Relaxed structures: InGa2As3

Films of InGa2As3 with (010) faces were cut to different thicknesses. Each has the bulk's composition, and bare surfaces. Indices refer to the conventional cell of the ordered crystal (Imm2). On the cubic axes of the simpler crystal in which Ga and In aren't told apart, (010) is of the type {110}. The in-plane lattice was held at the bulk's, and all atoms relaxed.

The (010) surface of InGa2As3 (Imm2), 6.2 Å film, relaxed in PBE:
6
Lattice="4.1591 0 0 0 5.9033 0 0 0 17.3611" pbc="T T F"
As 2.08 1.41 6.275
Ga 0 0.237 6.959
In 2.08 2.685 8.681
As 0 4.352 8.681
Ga 0 0.237 10.402
As 2.08 1.41 11.086

The (010) surface of InGa2As3 (Imm2), 12.5 Å film, relaxed in PBE:
12
Lattice="4.1591 0 0 0 5.9033 0 0 0 23.6068" pbc="T T F"
As 2.08 1.46 6.252
Ga 0 0.339 7.026
In 2.08 2.836 8.566
As 0 4.467 8.727
As 2.08 1.323 10.808
Ga 0 5.809 10.845
Ga 2.08 2.858 12.762
As 0 4.274 12.799
As 2.08 1.515 14.88
In 0 5.788 15.041
Ga 2.08 3.291 16.58
As 0 4.412 17.355

The (010) surface of InGa2As3 (Imm2), 18.7 Å film, relaxed in PBE:
18
Lattice="4.1591 0 0 0 5.9033 0 0 0 29.8525" pbc="T T F"
As 2.08 1.501 6.26
Ga 0 0.373 7.021
In 2.08 2.863 8.585
As 0 4.496 8.714
As 2.08 1.354 10.831
Ga 0 5.841 10.823
Ga 2.08 2.881 12.804
As 0 4.287 12.759
As 2.08 1.57 14.926
In 0 5.844 14.926
Ga 2.08 2.881 17.049
As 0 4.287 17.093
As 2.08 1.354 19.021
Ga 0 5.841 19.029
As 0 4.496 21.138
In 2.08 2.863 21.267
Ga 0 0.373 22.832
As 2.08 1.501 23.592
